Relaxed structures: Mg2Cd2HgS5

Films of Mg2Cd2HgS5 with (010) faces were cut to different thicknesses. Each has the bulk's composition, and bare surfaces. Indices refer to the conventional cell of the ordered crystal (Cm). The in-plane lattice was held at the bulk's, and all atoms relaxed.

Mg2Cd2HgS5 (Cm), relaxed in PBEsol:
{"group": "Cm", "cell": {"a": 21.184, "b": 4.092, "c": 5.73, "beta": 105.69}, "sites": [["Cd", "2a", 0.0989, 0.5, 0.5979], ["Cd", "2a", 0.4003, 0, 0.4021], ["Hg", "2a", 0.2007, 0, 0.1981], ["Mg", "2a", 0.3011, 0.5, 0.8024], ["Mg", "2a", 0.4989, 0.5, 0.0013], ["S", "2a", 0.0965, 0, 0.8514], ["S", "2a", 0.2024, 0.5, 0.4625], ["S", "2a", 0.3014, 0, 0.038], ["S", "2a", 0.4001, 0.5, 0.6593], ["S", "2a", 0.4995, 0, 0.2372]]}

Mg2Cd2HgS5 (Cm), relaxed in r2SCAN:
{"group": "Cm", "cell": {"a": 21.312, "b": 4.11, "c": 5.778, "beta": 105.73}, "sites": [["Cd", "2a", 0.0997, 0.5, 0.5977], ["Cd", "2a", 0.4009, 0, 0.4027], ["Hg", "2a", 0.2994, 0.5, 0.8034], ["Mg", "2a", 0.0013, 0, 0.9986], ["Mg", "2a", 0.1986, 0, 0.1972], ["S", "2a", 0.0005, 0.5, 0.7649], ["S", "2a", 0.0999, 0, 0.3381], ["S", "2a", 0.1985, 0.5, 0.9644], ["S", "2a", 0.2968, 0, 0.5349], ["S", "2a", 0.4043, 0.5, 0.1481]]}

The (010) surface of Mg2Cd2HgS5 (Cm), 4.1 Å film, relaxed in HSE06:
20
Lattice="20.5117 0.0016 0 -0.0001 5.779 0 0 0 15.0469" pbc="T T F"
S 4.178 4.051 6.196
S 0.014 4.195 6.268
S 12.265 4.088 6.432
S 16.346 4.2 6.359
S 8.219 4.062 6.497
Cd 2.07 3.092 7.055
Cd 18.452 3.147 7.089
Mg 6.146 3.12 7.157
Hg 14.358 3.046 7.283
Mg 10.258 3.125 7.264
Mg 0.002 0.235 7.783
Hg 4.102 0.156 7.764
Mg 16.402 0.232 7.89
Cd 12.326 0.203 7.992
Cd 8.197 0.256 7.958
S 18.475 1.173 8.55
S 2.009 1.198 8.615
S 6.09 1.31 8.688
S 10.27 1.306 8.779
S 14.434 1.162 8.851

The (010) surface of Mg2Cd2HgS5 (Cm), 4.1 Å film, relaxed in PBEsol:
20
Lattice="20.3935 0.0001 0 -0.0005 5.7303 0 0 0 15.0469" pbc="T T F"
S 4.137 4.009 6.146
S 0.01 4.14 6.246
S 12.214 4.058 6.428
S 16.249 4.144 6.359
S 8.175 4.034 6.468
Cd 2.059 3.069 7.063
Cd 18.348 3.13 7.126
Mg 6.1 3.105 7.166
Hg 14.276 3.011 7.33
Mg 10.204 3.113 7.299
Hg 4.079 0.146 7.717
Mg 0.008 0.249 7.748
Mg 16.297 0.241 7.881
Cd 8.152 0.264 7.921
Cd 12.256 0.203 7.984
S 2.017 1.193 8.619
S 18.372 1.17 8.579
S 6.053 1.278 8.688
S 10.207 1.275 8.801
S 14.334 1.144 8.901

The (010) surface of Mg2Cd2HgS5 (Cm), 4.1 Å film, relaxed in r2SCAN:
20
Lattice="20.5125 0.0005 0 -0.0004 5.7784 0 0 0 15.0469" pbc="T T F"
S 4.176 4.033 6.158
S 0.019 4.194 6.271
S 12.272 4.085 6.42
S 16.337 4.198 6.365
S 8.219 4.063 6.497
Cd 2.077 3.092 7.068
Cd 18.451 3.161 7.102
Mg 6.142 3.125 7.155
Hg 14.352 3.031 7.319
Mg 10.262 3.134 7.269
Hg 4.096 0.142 7.728
Mg 0.006 0.245 7.778
Mg 16.399 0.236 7.892
Cd 8.195 0.271 7.945
Cd 12.334 0.203 7.979
S 2.016 1.195 8.627
S 18.476 1.174 8.55
S 6.081 1.308 8.682
S 10.275 1.305 8.776
S 14.432 1.144 8.889

The (010) surface of Mg2Cd2HgS5 (Cm), 6.1 Å film, relaxed in HSE06:
30
Lattice="20.5117 0.0016 0 -0.0001 5.779 0 0 0 17.0927" pbc="T T F"
S 4.193 4.24 6.302
S 8.188 4.218 6.39
S 12.171 4.292 6.357
S 0.034 4.356 6.444
S 16.436 4.388 6.436
Mg 6.181 3.034 6.803
Mg 10.203 3.05 6.809
Cd 2.087 3.069 6.826
Hg 14.321 3.23 6.833
Cd 18.481 3.1 6.863
S 2.067 1.236 8.549
S 18.482 1.226 8.548
S 14.376 1.288 8.538
S 6.146 1.369 8.549
S 10.214 1.381 8.547
Hg 4.165 5.419 8.549
Mg 0.031 5.633 8.549
Cd 8.181 5.575 8.548
Cd 12.267 5.629 8.544
Mg 16.4 5.675 8.545
Cd 18.479 3.103 10.231
Hg 14.319 3.219 10.245
Mg 6.182 3.035 10.295
Cd 2.086 3.069 10.272
Mg 10.206 3.05 10.285
S 8.19 4.218 10.706
S 12.175 4.293 10.73
S 0.033 4.356 10.653
S 16.43 4.387 10.653
S 4.193 4.239 10.796

The (010) surface of Mg2Cd2HgS5 (Cm), 6.1 Å film, relaxed in PBEsol:
30
Lattice="20.3935 0.0001 0 -0.0005 5.7303 0 0 0 17.0927" pbc="T T F"
S 4.154 4.222 6.28
S 12.109 4.277 6.349
S 8.136 4.207 6.379
S 0.041 4.324 6.434
S 16.343 4.353 6.422
Mg 6.137 3.007 6.818
Mg 10.145 3.025 6.824
Cd 2.076 3.057 6.878
Cd 18.379 3.103 6.918
Hg 14.239 3.208 6.883
S 2.091 1.208 8.549
S 18.377 1.21 8.549
S 6.108 1.326 8.549
S 10.146 1.34 8.548
S 14.267 1.255 8.535
Hg 4.16 5.309 8.549
Cd 8.129 5.498 8.549
Cd 12.176 5.546 8.545
Mg 0.044 5.58 8.549
Mg 16.299 5.612 8.545
Cd 2.076 3.057 10.219
Cd 18.376 3.107 10.178
Hg 14.239 3.195 10.192
Mg 6.138 3.007 10.28
Mg 10.147 3.027 10.271
S 8.138 4.207 10.718
S 0.04 4.324 10.663
S 12.116 4.276 10.739
S 16.336 4.352 10.665
S 4.154 4.222 10.817

The (010) surface of Mg2Cd2HgS5 (Cm), 6.1 Å film, relaxed in r2SCAN:
30
Lattice="20.5125 0.0005 0 -0.0004 5.7784 0 0 0 17.0927" pbc="T T F"
S 4.193 4.238 6.273
S 8.182 4.22 6.385
S 12.158 4.301 6.35
S 0.042 4.36 6.445
S 16.445 4.396 6.436
Mg 6.179 3.026 6.798
Mg 10.195 3.047 6.808
Cd 2.091 3.069 6.846
Cd 18.488 3.11 6.887
Hg 14.317 3.256 6.852
S 2.086 1.22 8.549
S 18.49 1.217 8.55
S 14.372 1.275 8.534
S 6.136 1.365 8.549
S 10.207 1.379 8.549
Hg 4.177 5.35 8.549
Mg 0.042 5.636 8.549
Cd 8.172 5.569 8.549
Cd 12.26 5.622 8.545
Mg 16.403 5.681 8.545
Cd 18.484 3.115 10.21
Hg 14.316 3.239 10.221
Mg 6.18 3.026 10.3
Mg 10.199 3.049 10.288
Cd 2.09 3.069 10.251
S 8.184 4.22 10.712
S 12.165 4.301 10.738
S 0.041 4.359 10.652
S 16.436 4.395 10.652
S 4.193 4.237 10.824

The (010) surface of Mg2Cd2HgS5 (Cm), 8.2 Å film, relaxed in HSE06:
40
Lattice="20.5117 0.0016 0 -0.0001 5.779 0 0 0 19.1386" pbc="T T F"
S 4.198 4.213 6.283
S 12.191 4.254 6.328
S 0.019 4.371 6.348
S 16.412 4.369 6.325
S 8.203 4.224 6.442
Cd 2.064 3.143 6.913
Cd 18.469 3.149 6.896
Hg 14.338 3.202 6.926
Mg 6.185 3.117 6.998
Mg 10.22 3.104 6.986
Hg 4.122 5.652 8.323
Cd 12.302 5.681 8.392
Mg 16.408 5.696 8.356
Mg 20.507 5.692 8.375
S 18.461 1.27 8.532
Cd 8.203 5.678 8.481
S 2.004 1.305 8.594
S 14.408 1.303 8.583
S 6.157 1.419 8.697
S 10.255 1.411 8.688
S 16.413 4.309 10.442
S 12.26 4.195 10.545
S -0.001 4.3 10.45
S 4.152 4.192 10.556
S 8.205 4.159 10.607
Cd 2.047 2.791 10.747
Cd 18.459 2.789 10.657
Mg 6.153 2.806 10.783
Mg 10.251 2.801 10.764
Hg 14.377 2.763 10.816
Mg 16.441 0.228 12.141
Mg 20.476 0.215 12.152
Hg 4.082 0.312 12.213
Cd 8.214 0.258 12.243
Cd 12.32 0.254 12.226
S 18.459 1.335 12.697
S 1.935 1.364 12.811
S 6.156 1.479 12.813
S 10.275 1.482 12.791
S 14.454 1.324 12.856

The (010) surface of Mg2Cd2HgS5 (Cm), 8.2 Å film, relaxed in PBEsol:
40
Lattice="20.3935 0.0001 0 -0.0005 5.7303 0 0 0 19.1386" pbc="T T F"
S 4.156 4.189 6.281
S 12.127 4.238 6.319
S 0.025 4.32 6.334
S 16.326 4.315 6.295
S 8.149 4.218 6.448
Cd 2.054 3.132 6.983
Mg 10.161 3.098 7.034
Cd 18.368 3.138 6.951
Hg 14.255 3.193 6.962
Mg 6.139 3.11 7.055
Hg 4.103 5.579 8.341
Mg 16.308 5.632 8.329
Mg 0.001 5.633 8.363
Cd 12.228 5.619 8.39
S 18.353 1.252 8.546
Cd 8.155 5.626 8.494
S 2.007 1.287 8.622
S 14.312 1.286 8.585
S 6.12 1.386 8.732
S 10.199 1.378 8.711
S 0.002 4.243 10.428
S 16.317 4.252 10.407
S 12.203 4.153 10.516
Cd 18.352 2.761 10.646
S 8.155 4.117 10.593
S 4.114 4.15 10.553
Cd 2.031 2.754 10.749
Hg 14.3 2.714 10.797
Mg 6.112 2.767 10.81
Mg 10.199 2.768 10.776
Mg 16.336 0.245 12.084
Mg 20.358 0.233 12.106
Hg 4.058 0.327 12.175
Cd 8.171 0.273 12.188
Cd 12.251 0.267 12.156
S 18.346 1.352 12.692
S 1.931 1.373 12.82
S 6.129 1.45 12.844
S 10.222 1.455 12.805
S 14.353 1.324 12.857

The (010) surface of Mg2Cd2HgS5 (Cm), 8.2 Å film, relaxed in r2SCAN:
40
Lattice="20.5125 0.0005 0 -0.0004 5.7784 0 0 0 19.1386" pbc="T T F"
S 4.197 4.203 6.263
S 12.183 4.258 6.313
S 0.025 4.374 6.348
S 16.417 4.373 6.316
S 8.199 4.227 6.445
Cd 2.066 3.151 6.946
Hg 14.334 3.219 6.947
Cd 18.473 3.16 6.915
Mg 6.183 3.115 7.005
Mg 10.217 3.104 6.989
Hg 4.123 5.633 8.315
Mg 16.41 5.694 8.349
Cd 12.301 5.674 8.384
Mg 20.509 5.691 8.376
S 18.462 1.263 8.53
Cd 8.202 5.675 8.49
S 2.006 1.299 8.608
S 14.407 1.293 8.584
S 6.157 1.418 8.708
S 10.257 1.409 8.692
S 0 4.298 10.447
S 16.414 4.308 10.431
S 12.262 4.188 10.531
Cd 18.459 2.786 10.649
S 4.151 4.182 10.555
S 8.205 4.152 10.608
Hg 14.38 2.744 10.825
Cd 2.045 2.785 10.755
Mg 6.154 2.804 10.79
Mg 10.253 2.801 10.763
Mg 16.44 0.226 12.134
Mg 20.474 0.215 12.15
Hg 4.079 0.33 12.192
Cd 8.217 0.271 12.223
Cd 12.323 0.262 12.193
S 18.456 1.338 12.694
S 1.926 1.369 12.825
S 6.161 1.483 12.822
S 10.282 1.485 12.791
S 14.454 1.314 12.876
